Relaxed structures: CaMgGa2Al

In CaMgGa2Al, every Ga atom was replaced by In, Sn or Tl. Each began in the structure of CaMgGa2Al, and the atoms and the lattice relaxed within its symmetry.

CaMgGa2Al (I-4m2), relaxed in PBEsol (VASP):
{"group": "I-4m2", "cell": {"a": 4.249, "c": 11.387}, "sites": [["Al", "2d", 0, 0.5, 0.75], ["Ca", "2a", 0, 0, 0], ["Ga", "4e", 0, 0, 0.3923], ["Mg", "2c", 0, 0.5, 0.25]]}

CaMgGa2Al (I-4m2), relaxed in optPBE-vdW (VASP):
{"group": "I-4m2", "cell": {"a": 4.302, "c": 11.544}, "sites": [["Al", "2d", 0, 0.5, 0.75], ["Ca", "2a", 0, 0, 0], ["Ga", "4e", 0, 0, 0.3915], ["Mg", "2c", 0, 0.5, 0.25]]}

CaMgGa2Al (I-4m2), relaxed in optB88-vdW (SIESTA):
{"group": "I-4m2", "cell": {"a": 4.3, "c": 11.553}, "sites": [["Al", "2d", 0, 0.5, 0.75], ["Ca", "2a", 0, 0, 0], ["Ga", "4e", 0, 0, 0.3917], ["Mg", "2c", 0, 0.5, 0.25]]}

CaMgIn2Al (I-4m2), relaxed in PBEsol (VASP):
{"group": "I-4m2", "cell": {"a": 4.446, "c": 12.385}, "sites": [["Al", "2d", 0, 0.5, 0.75], ["Ca", "2a", 0, 0, 0], ["In", "4e", 0, 0, 0.3889], ["Mg", "2c", 0, 0.5, 0.25]]}

CaMgIn2Al (I-4m2), relaxed in optPBE-vdW (VASP):
{"group": "I-4m2", "cell": {"a": 4.507, "c": 12.595}, "sites": [["Al", "2d", 0, 0.5, 0.75], ["Ca", "2a", 0, 0, 0], ["In", "4e", 0, 0, 0.3883], ["Mg", "2c", 0, 0.5, 0.25]]}

CaMgIn2Al (I-4m2), relaxed in optB88-vdW (SIESTA):
{"group": "I-4m2", "cell": {"a": 4.505, "c": 12.587}, "sites": [["Al", "2d", 0, 0.5, 0.75], ["Ca", "2a", 0, 0, 0], ["In", "4e", 0, 0, 0.3887], ["Mg", "2c", 0, 0.5, 0.25]]}

CaMgSn2Al (I-4m2), relaxed in PBEsol (VASP):
{"group": "I-4m2", "cell": {"a": 4.354, "c": 13.358}, "sites": [["Al", "2d", 0, 0.5, 0.75], ["Ca", "2a", 0, 0, 0], ["Mg", "2c", 0, 0.5, 0.25], ["Sn", "4e", 0, 0, 0.3883]]}

CaMgSn2Al (I-4m2), relaxed in optPBE-vdW (VASP):
{"group": "I-4m2", "cell": {"a": 4.393, "c": 13.72}, "sites": [["Al", "2d", 0, 0.5, 0.75], ["Ca", "2a", 0, 0, 0], ["Mg", "2c", 0, 0.5, 0.25], ["Sn", "4e", 0, 0, 0.387]]}

CaMgSn2Al (I-4m2), relaxed in optB88-vdW (SIESTA):
{"group": "I-4m2", "cell": {"a": 4.396, "c": 13.756}, "sites": [["Al", "2d", 0, 0.5, 0.75], ["Ca", "2a", 0, 0, 0], ["Mg", "2c", 0, 0.5, 0.25], ["Sn", "4e", 0, 0, 0.3876]]}

CaMgTl2Al (I-4m2), relaxed in PBEsol (VASP):
{"group": "I-4m2", "cell": {"a": 4.453, "c": 12.674}, "sites": [["Al", "2d", 0, 0.5, 0.75], ["Ca", "2a", 0, 0, 0], ["Mg", "2c", 0, 0.5, 0.25], ["Tl", "4e", 0, 0, 0.3871]]}

CaMgTl2Al (I-4m2), relaxed in optPBE-vdW (VASP):
{"group": "I-4m2", "cell": {"a": 4.512, "c": 13.0}, "sites": [["Al", "2d", 0, 0.5, 0.75], ["Ca", "2a", 0, 0, 0], ["Mg", "2c", 0, 0.5, 0.25], ["Tl", "4e", 0, 0, 0.3867]]}

CaMgTl2Al (I-4m2), relaxed in optB88-vdW (SIESTA):
{"group": "I-4m2", "cell": {"a": 4.511, "c": 13.006}, "sites": [["Al", "2d", 0, 0.5, 0.75], ["Ca", "2a", 0, 0, 0], ["Mg", "2c", 0, 0.5, 0.25], ["Tl", "4e", 0, 0, 0.3872]]}

CaMgSn2Al (I-4m2), held on the lattice of CaMgGa2Al, relaxed in r2SCAN (VASP):
{"group": "I-4m2", "cell": {"a": 4.275, "c": 11.387}, "sites": [["Al", "2d", 0, 0.5, 0.75], ["Ca", "2a", 0, 0, 0], ["Mg", "2c", 0, 0.5, 0.25], ["Sn", "4e", 0, 0, 0.3842]]}

CaMgSn2Al (I-4m2), held on the lattice of CaMgGa2Al, relaxed in PBEsol (VASP):
{"group": "I-4m2", "cell": {"a": 4.249, "c": 11.387}, "sites": [["Al", "2d", 0, 0.5, 0.75], ["Ca", "2a", 0, 0, 0], ["Mg", "2c", 0, 0.5, 0.25], ["Sn", "4e", 0, 0, 0.3852]]}

CaMgSn2Al (I-4m2), held on the lattice of CaMgGa2Al, relaxed in optPBE-vdW (VASP):
{"group": "I-4m2", "cell": {"a": 4.302, "c": 11.546}, "sites": [["Al", "2d", 0, 0.5, 0.75], ["Ca", "2a", 0, 0, 0], ["Mg", "2c", 0, 0.5, 0.25], ["Sn", "4e", 0, 0, 0.3847]]}

CaMgSn2Al (I-4m2), held on the lattice of CaMgGa2Al, relaxed in optB88-vdW (SIESTA):
{"group": "I-4m2", "cell": {"a": 4.3, "c": 11.552}, "sites": [["Al", "2d", 0, 0.5, 0.75], ["Ca", "2a", 0, 0, 0], ["Mg", "2c", 0, 0.5, 0.25], ["Sn", "4e", 0, 0, 0.3849]]}
